Relaxed structures: Cu2SiS3

A uniaxial stress strained Cu2SiS3 along [100]. Positive strain is tensile. The atoms and the rest of the lattice relaxed, so that the only stress is the imposed one.

Cu2SiS3 (Cmc21), relaxed in WC (GPAW):
{"group": "Cmc2_1", "cell": {"a": 10.858, "b": 6.32, "c": 6.027}, "sites": [["Cu", "8b", 0.1611, 0.1646, 0.5001], ["S", "4a", 0, 0.3427, 0.6563], ["S", "8b", 0.1634, 0.1748, 0.1262], ["Si", "4a", 0, 0.33, 0.0296]]}

Cu2SiS3 (Cmc21), relaxed in SG4 (VASP):
{"group": "Cmc2_1", "cell": {"a": 10.802, "b": 6.293, "c": 5.999}, "sites": [["Cu", "8b", 0.1599, 0.1644, 0.4993], ["S", "4a", 0, 0.3433, 0.6577], ["S", "8b", 0.1638, 0.175, 0.1257], ["Si", "4a", 0, 0.3299, 0.0307]]}

Cu2SiS3 (Cmc21), relaxed in B3LYP (our DFT code):
{"group": "Cmc2_1", "cell": {"a": 11.208, "b": 6.534, "c": 6.155}, "sites": [["Cu", "8b", 0.1628, 0.1603, 0.5007], ["S", "4a", 0, 0.3514, 0.6619], ["S", "8b", 0.1578, 0.182, 0.1222], ["Si", "4a", 0, 0.3332, 0.0307]]}

Cu2SiS3 (Cmc21), -2% uniaxial strain along [100], relaxed in r2SCAN (our DFT code):
{"group": "Cmc2_1", "cell": {"a": 10.692, "b": 6.404, "c": 6.062}, "sites": [["Cu", "8b", 0.1596, 0.1618, 0.4988], ["S", "4a", 0, 0.3487, 0.6597], ["S", "8b", 0.163, 0.1743, 0.1256], ["Si", "4a", 0, 0.3307, 0.0299]]}

Cu2SiS3 (Cmc21), -2% uniaxial strain along [100], relaxed in PBEsol (our DFT code):
{"group": "Cmc2_1", "cell": {"a": 10.607, "b": 6.35, "c": 6.028}, "sites": [["Cu", "8b", 0.1597, 0.1631, 0.4984], ["S", "4a", 0, 0.3458, 0.6578], ["S", "8b", 0.165, 0.1714, 0.1269], ["Si", "4a", 0, 0.3295, 0.03]]}

Cu2SiS3 (Cmc21), -2% uniaxial strain along [100], relaxed in SG4 (VASP):
{"group": "Cmc2_1", "cell": {"a": 10.585, "b": 6.348, "c": 6.019}, "sites": [["Cu", "8b", 0.158, 0.1622, 0.4974], ["S", "4a", 0, 0.3476, 0.6603], ["S", "8b", 0.1653, 0.1722, 0.1258], ["Si", "4a", 0, 0.3296, 0.0316]]}

Cu2SiS3 (Cmc21), -2% uniaxial strain along [100], relaxed in r2SCAN+rVV10 (our DFT code):
{"group": "Cmc2_1", "cell": {"a": 10.645, "b": 6.379, "c": 6.045}, "sites": [["Cu", "8b", 0.1594, 0.1618, 0.4985], ["S", "4a", 0, 0.3482, 0.6597], ["S", "8b", 0.1636, 0.1739, 0.1259], ["Si", "4a", 0, 0.3306, 0.0299]]}

Cu2SiS3 (Cmc21), -2% uniaxial strain along [100], relaxed in HSE06 (our DFT code):
{"group": "Cmc2_1", "cell": {"a": 10.794, "b": 6.473, "c": 6.079}, "sites": [["Cu", "8b", 0.1595, 0.1599, 0.4995], ["S", "4a", 0, 0.3526, 0.6625], ["S", "8b", 0.1612, 0.1778, 0.1231], ["Si", "4a", 0, 0.3322, 0.0308]]}

Cu2SiS3 (Cmc21), -2% uniaxial strain along [100], relaxed in B3LYP (our DFT code):
{"group": "Cmc2_1", "cell": {"a": 10.984, "b": 6.58, "c": 6.175}, "sites": [["Cu", "8b", 0.1616, 0.1587, 0.4993], ["S", "4a", 0, 0.3543, 0.6637], ["S", "8b", 0.1593, 0.1796, 0.1225], ["Si", "4a", 0, 0.3332, 0.031]]}

Cu2SiS3 (Cmc21), -2% uniaxial strain along [100], relaxed in LDA (CP2K):
{"group": "Cmc2_1", "cell": {"a": 10.517, "b": 6.296, "c": 5.987}, "sites": [["Cu", "8b", 0.1603, 0.1627, 0.4984], ["S", "4a", 0, 0.3451, 0.6577], ["S", "8b", 0.165, 0.1717, 0.1271], ["Si", "4a", 0, 0.3299, 0.0297]]}

Cu2SiS3 (Cmc21), -1% uniaxial strain along [100], relaxed in r2SCAN (our DFT code):
{"group": "Cmc2_1", "cell": {"a": 10.801, "b": 6.378, "c": 6.052}, "sites": [["Cu", "8b", 0.1605, 0.1629, 0.4996], ["S", "4a", 0, 0.3468, 0.6586], ["S", "8b", 0.1623, 0.1756, 0.1255], ["Si", "4a", 0, 0.3307, 0.0296]]}

Cu2SiS3 (Cmc21), -1% uniaxial strain along [100], relaxed in PBEsol (our DFT code):
{"group": "Cmc2_1", "cell": {"a": 10.715, "b": 6.323, "c": 6.017}, "sites": [["Cu", "8b", 0.1604, 0.1641, 0.4993], ["S", "4a", 0, 0.3438, 0.6566], ["S", "8b", 0.1643, 0.1728, 0.1268], ["Si", "4a", 0, 0.3296, 0.0297]]}

Cu2SiS3 (Cmc21), -1% uniaxial strain along [100], relaxed in SG4 (VASP):
{"group": "Cmc2_1", "cell": {"a": 10.693, "b": 6.32, "c": 6.009}, "sites": [["Cu", "8b", 0.159, 0.1634, 0.4984], ["S", "4a", 0, 0.3454, 0.6589], ["S", "8b", 0.1645, 0.1735, 0.1258], ["Si", "4a", 0, 0.3298, 0.0311]]}

Cu2SiS3 (Cmc21), -1% uniaxial strain along [100], relaxed in r2SCAN+rVV10 (our DFT code):
{"group": "Cmc2_1", "cell": {"a": 10.754, "b": 6.352, "c": 6.035}, "sites": [["Cu", "8b", 0.1603, 0.1629, 0.4994], ["S", "4a", 0, 0.3462, 0.6585], ["S", "8b", 0.1629, 0.1752, 0.1258], ["Si", "4a", 0, 0.3306, 0.0295]]}

Cu2SiS3 (Cmc21), -1% uniaxial strain along [100], relaxed in HSE06 (our DFT code):
{"group": "Cmc2_1", "cell": {"a": 10.904, "b": 6.447, "c": 6.069}, "sites": [["Cu", "8b", 0.1603, 0.1609, 0.5003], ["S", "4a", 0, 0.3509, 0.6613], ["S", "8b", 0.1604, 0.179, 0.123], ["Si", "4a", 0, 0.3323, 0.0305]]}

Cu2SiS3 (Cmc21), -1% uniaxial strain along [100], relaxed in B3LYP (our DFT code):
{"group": "Cmc2_1", "cell": {"a": 11.096, "b": 6.556, "c": 6.165}, "sites": [["Cu", "8b", 0.1623, 0.1595, 0.5001], ["S", "4a", 0, 0.3528, 0.6628], ["S", "8b", 0.1585, 0.1808, 0.1224], ["Si", "4a", 0, 0.3332, 0.0308]]}

Cu2SiS3 (Cmc21), -1% uniaxial strain along [100], relaxed in LDA (CP2K):
{"group": "Cmc2_1", "cell": {"a": 10.624, "b": 6.269, "c": 5.976}, "sites": [["Cu", "8b", 0.1611, 0.1638, 0.4992], ["S", "4a", 0, 0.3432, 0.6565], ["S", "8b", 0.1643, 0.1729, 0.127], ["Si", "4a", 0, 0.3299, 0.0294]]}

Cu2SiS3 (Cmc21), +1% uniaxial strain along [100], relaxed in r2SCAN (our DFT code):
{"group": "Cmc2_1", "cell": {"a": 11.019, "b": 6.328, "c": 6.032}, "sites": [["Cu", "8b", 0.1619, 0.1645, 0.4989], ["S", "4a", 0, 0.3432, 0.3435], ["S", "8b", 0.161, 0.1785, 0.8748], ["Si", "4a", 0, 0.3309, 0.9709]]}

Cu2SiS3 (Cmc21), +1% uniaxial strain along [100], relaxed in PBEsol (our DFT code):
{"group": "Cmc2_1", "cell": {"a": 10.932, "b": 6.271, "c": 5.997}, "sites": [["Cu", "8b", 0.1617, 0.1657, 0.4991], ["S", "4a", 0, 0.34, 0.3456], ["S", "8b", 0.1631, 0.1758, 0.8735], ["Si", "4a", 0, 0.3297, 0.9708]]}

Cu2SiS3 (Cmc21), +1% uniaxial strain along [100], relaxed in SG4 (VASP):
{"group": "Cmc2_1", "cell": {"a": 10.91, "b": 6.266, "c": 5.988}, "sites": [["Cu", "8b", 0.1608, 0.1651, 0.4999], ["S", "4a", 0, 0.3412, 0.3435], ["S", "8b", 0.1632, 0.1766, 0.8744], ["Si", "4a", 0, 0.3301, 0.9696]]}

Cu2SiS3 (Cmc21), +1% uniaxial strain along [100], relaxed in r2SCAN+rVV10 (our DFT code):
{"group": "Cmc2_1", "cell": {"a": 10.971, "b": 6.3, "c": 6.015}, "sites": [["Cu", "8b", 0.1618, 0.1646, 0.499], ["S", "4a", 0, 0.3425, 0.3436], ["S", "8b", 0.1615, 0.178, 0.8745], ["Si", "4a", 0, 0.3308, 0.971]]}

Cu2SiS3 (Cmc21), +1% uniaxial strain along [100], relaxed in HSE06 (our DFT code):
{"group": "Cmc2_1", "cell": {"a": 11.125, "b": 6.399, "c": 6.049}, "sites": [["Cu", "8b", 0.1619, 0.1624, 0.4981], ["S", "4a", 0, 0.3474, 0.3407], ["S", "8b", 0.159, 0.1817, 0.8773], ["Si", "4a", 0, 0.3325, 0.9701]]}

Cu2SiS3 (Cmc21), +1% uniaxial strain along [100], relaxed in B3LYP (our DFT code):
{"group": "Cmc2_1", "cell": {"a": 11.32, "b": 6.513, "c": 6.146}, "sites": [["Cu", "8b", 0.1635, 0.1604, 0.4988], ["S", "4a", 0, 0.3499, 0.3388], ["S", "8b", 0.1572, 0.1834, 0.8779], ["Si", "4a", 0, 0.3334, 0.9695]]}

Cu2SiS3 (Cmc21), +1% uniaxial strain along [100], relaxed in LDA (CP2K):
{"group": "Cmc2_1", "cell": {"a": 10.839, "b": 6.218, "c": 5.956}, "sites": [["Cu", "8b", 0.1624, 0.1654, 0.4992], ["S", "4a", 0, 0.3395, 0.3456], ["S", "8b", 0.1631, 0.1758, 0.8733], ["Si", "4a", 0, 0.33, 0.9711]]}

Cu2SiS3 (Cmc21), +2% uniaxial strain along [100], relaxed in r2SCAN (our DFT code):
{"group": "Cmc2_1", "cell": {"a": 11.128, "b": 6.303, "c": 6.022}, "sites": [["Cu", "8b", 0.1625, 0.165, 0.4982], ["S", "4a", 0, 0.3414, 0.3443], ["S", "8b", 0.1604, 0.18, 0.875], ["Si", "4a", 0, 0.331, 0.971]]}

Cu2SiS3 (Cmc21), +2% uniaxial strain along [100], relaxed in PBEsol (our DFT code):
{"group": "Cmc2_1", "cell": {"a": 11.04, "b": 6.245, "c": 5.986}, "sites": [["Cu", "8b", 0.1622, 0.1662, 0.4984], ["S", "4a", 0, 0.3381, 0.3465], ["S", "8b", 0.1626, 0.1774, 0.8737], ["Si", "4a", 0, 0.3298, 0.9709]]}

Cu2SiS3 (Cmc21), +2% uniaxial strain along [100], relaxed in WC (GPAW):
{"group": "Cmc2_1", "cell": {"a": 11.076, "b": 6.268, "c": 6.005}, "sites": [["Cu", "8b", 0.1622, 0.1658, 0.4984], ["S", "4a", 0, 0.3388, 0.3457], ["S", "8b", 0.1622, 0.178, 0.8741], ["Si", "4a", 0, 0.3302, 0.9708]]}

Cu2SiS3 (Cmc21), +2% uniaxial strain along [100], relaxed in SG4 (VASP):
{"group": "Cmc2_1", "cell": {"a": 11.018, "b": 6.239, "c": 5.978}, "sites": [["Cu", "8b", 0.1614, 0.1656, 0.4991], ["S", "4a", 0, 0.3392, 0.3445], ["S", "8b", 0.1626, 0.1783, 0.8746], ["Si", "4a", 0, 0.3304, 0.9698]]}

Cu2SiS3 (Cmc21), +2% uniaxial strain along [100], relaxed in r2SCAN+rVV10 (our DFT code):
{"group": "Cmc2_1", "cell": {"a": 11.08, "b": 6.275, "c": 6.004}, "sites": [["Cu", "8b", 0.1624, 0.1652, 0.4983], ["S", "4a", 0, 0.3406, 0.3445], ["S", "8b", 0.1609, 0.1796, 0.8746], ["Si", "4a", 0, 0.3309, 0.9712]]}

Cu2SiS3 (Cmc21), +2% uniaxial strain along [100], relaxed in HSE06 (our DFT code):
{"group": "Cmc2_1", "cell": {"a": 11.235, "b": 6.376, "c": 6.038}, "sites": [["Cu", "8b", 0.1625, 0.1629, 0.4975], ["S", "4a", 0, 0.3458, 0.3415], ["S", "8b", 0.1583, 0.1831, 0.8774], ["Si", "4a", 0, 0.3326, 0.9703]]}

Cu2SiS3 (Cmc21), +2% uniaxial strain along [100], relaxed in B3LYP (our DFT code):
{"group": "Cmc2_1", "cell": {"a": 11.432, "b": 6.492, "c": 6.137}, "sites": [["Cu", "8b", 0.164, 0.1604, 0.4984], ["S", "4a", 0, 0.3485, 0.3393], ["S", "8b", 0.1565, 0.1847, 0.878], ["Si", "4a", 0, 0.3335, 0.9695]]}

Cu2SiS3 (Cmc21), +2% uniaxial strain along [100], relaxed in LDA (CP2K):
{"group": "Cmc2_1", "cell": {"a": 10.946, "b": 6.193, "c": 5.946}, "sites": [["Cu", "8b", 0.1629, 0.1659, 0.4984], ["S", "4a", 0, 0.3376, 0.3466], ["S", "8b", 0.1626, 0.1774, 0.8735], ["Si", "4a", 0, 0.33, 0.9713]]}

Cu2SiS3 (Cmc21), +2% uniaxial strain along [100], other dimensions held, relaxed in r2SCAN (our DFT code):
{"group": "Cmc2_1", "cell": {"a": 11.128, "b": 6.353, "c": 6.042}, "sites": [["Cu", "8b", 0.1623, 0.1646, 0.4983], ["S", "4a", 0, 0.3432, 0.3439], ["S", "8b", 0.1603, 0.1794, 0.8753], ["Si", "4a", 0, 0.3308, 0.9707]]}

Cu2SiS3 (Cmc21), +2% uniaxial strain along [100], other dimensions held, relaxed in PBEsol (our DFT code):
{"group": "Cmc2_1", "cell": {"a": 11.04, "b": 6.296, "c": 6.007}, "sites": [["Cu", "8b", 0.1621, 0.1658, 0.4983], ["S", "4a", 0, 0.3397, 0.3463], ["S", "8b", 0.1625, 0.1767, 0.8739], ["Si", "4a", 0, 0.3297, 0.9708]]}

Cu2SiS3 (Cmc21), +2% uniaxial strain along [100], other dimensions held, relaxed in SG4 (VASP):
{"group": "Cmc2_1", "cell": {"a": 11.018, "b": 6.293, "c": 5.998}, "sites": [["Cu", "8b", 0.1612, 0.1652, 0.499], ["S", "4a", 0, 0.3409, 0.3443], ["S", "8b", 0.1624, 0.1775, 0.8748], ["Si", "4a", 0, 0.3302, 0.9697]]}

Cu2SiS3 (Cmc21), +2% uniaxial strain along [100], other dimensions held, relaxed in r2SCAN+rVV10 (our DFT code):
{"group": "Cmc2_1", "cell": {"a": 11.08, "b": 6.326, "c": 6.025}, "sites": [["Cu", "8b", 0.1622, 0.1647, 0.4983], ["S", "4a", 0, 0.3423, 0.3442], ["S", "8b", 0.1608, 0.179, 0.8749], ["Si", "4a", 0, 0.3308, 0.971]]}

Cu2SiS3 (Cmc21), +2% uniaxial strain along [100], other dimensions held, relaxed in HSE06 (our DFT code):
{"group": "Cmc2_1", "cell": {"a": 11.235, "b": 6.424, "c": 6.059}, "sites": [["Cu", "8b", 0.1623, 0.1621, 0.4977], ["S", "4a", 0, 0.3474, 0.3409], ["S", "8b", 0.1582, 0.1829, 0.8777], ["Si", "4a", 0, 0.3328, 0.9699]]}

Cu2SiS3 (Cmc21), +2% uniaxial strain along [100], other dimensions held, relaxed in B3LYP (our DFT code):
{"group": "Cmc2_1", "cell": {"a": 11.432, "b": 6.534, "c": 6.156}, "sites": [["Cu", "8b", 0.1639, 0.1598, 0.4987], ["S", "4a", 0, 0.35, 0.3386], ["S", "8b", 0.1564, 0.1845, 0.8782], ["Si", "4a", 0, 0.3336, 0.9691]]}

Cu2SiS3 (Cmc21), +2% uniaxial strain along [100], other dimensions held, relaxed in LDA (CP2K):
{"group": "Cmc2_1", "cell": {"a": 10.946, "b": 6.243, "c": 5.966}, "sites": [["Cu", "8b", 0.1627, 0.1655, 0.4984], ["S", "4a", 0, 0.3391, 0.3465], ["S", "8b", 0.1625, 0.1766, 0.8736], ["Si", "4a", 0, 0.3299, 0.9711]]}
